Computed properties of Ca3GeTe4 (Fmm2)

This crystal was modelled from Zn3GeTe4 (I-42m) by replacing Zn by Ca.

Structure relaxed by r2SCAN in the program VASP. Also run on that structure: the hybrid B1WC (VASP). Relaxed separately: PBEsol (VASP) and the machine-learned potential MACE-MPA-0.

Computing times, on virtual CPUs of a shared Intel Xeon server
Method | k-points | One run
r2SCAN (VASP) | 9×9×9 | 12 min on 16 CPUs
PBEsol (VASP) | 9×9×9 | 4.4 min on 12 CPUs
B1WC (VASP) | 3×3×3 | 5.2 min on 16 CPUs
MACE-MPA-0 | n/a | under 1 s on 1 CPU
One run is the wall time to compute the 8-atom cell from scratch, at fixed geometry with those k-points, plus any analysis of its bands, orbitals and charges, which differs between methods. Semilocal runs correct the energies, forces and stresses of B1WC (VASP) for a coarse k-mesh, and a single run's time leaves them out.

To within 0.02 Å, the relaxed crystal has the higher symmetry I-42m. In a test of crystals so near a higher symmetry, about one in twenty had stopped over 1 meV per atom short of its minimum. The B1WC k-mesh misses a band edge, which was reached by a step of 0.08 eV along the r2SCAN bands. Spin-orbit coupling is left out of the properties listed below, though the crystal holds Te. B1WC is a global hybrid on the Wu-Cohen GGA, made for ferroelectric oxides.

The crystal is orthorhombic, Fmm2 (No. 42), with a = 9.890 Å, b = 9.897 Å, c = 13.916 Å. Its sites are Ca 4a (0, 0, 0.9999), 8b (1/4, 1/4, 0.2500); Ge 4a (0, 0, 0.5000); Te 8d (0.261, 0, 0.1202), 8c (0, 0.239, 0.3799). Ca has 4 Te at 3.07 Å; Ge has 4 Te at 2.90 Å.

Band gap (eV): r2SCAN gives 1.47, B1WC gives 1.97, PBEsol gives 1.19
Formation energy (eV/atom): r2SCAN gives −1.152, PBEsol gives −0.936, MACE-MPA-0 gives −1.035
Volume per atom (Å³): r2SCAN gives 42.57, PBEsol gives 41.18, MACE-MPA-0 gives 43.39
Bulk modulus (GPa): MACE-MPA-0 gives 35
Harmonic-mean electron mass (m_e): r2SCAN gives 0.703, PBEsol gives 0.728
Harmonic-mean hole mass (m_e): r2SCAN gives 1.24, PBEsol gives 1.19

In r2SCAN the gap is indirect; the valence edge is mainly Te p and Ge s; the conduction edge is mainly Ge p and Ca d.

At 0 K, MACE-MPA-0 finds no imaginary vibration in a supercell of 64 atoms.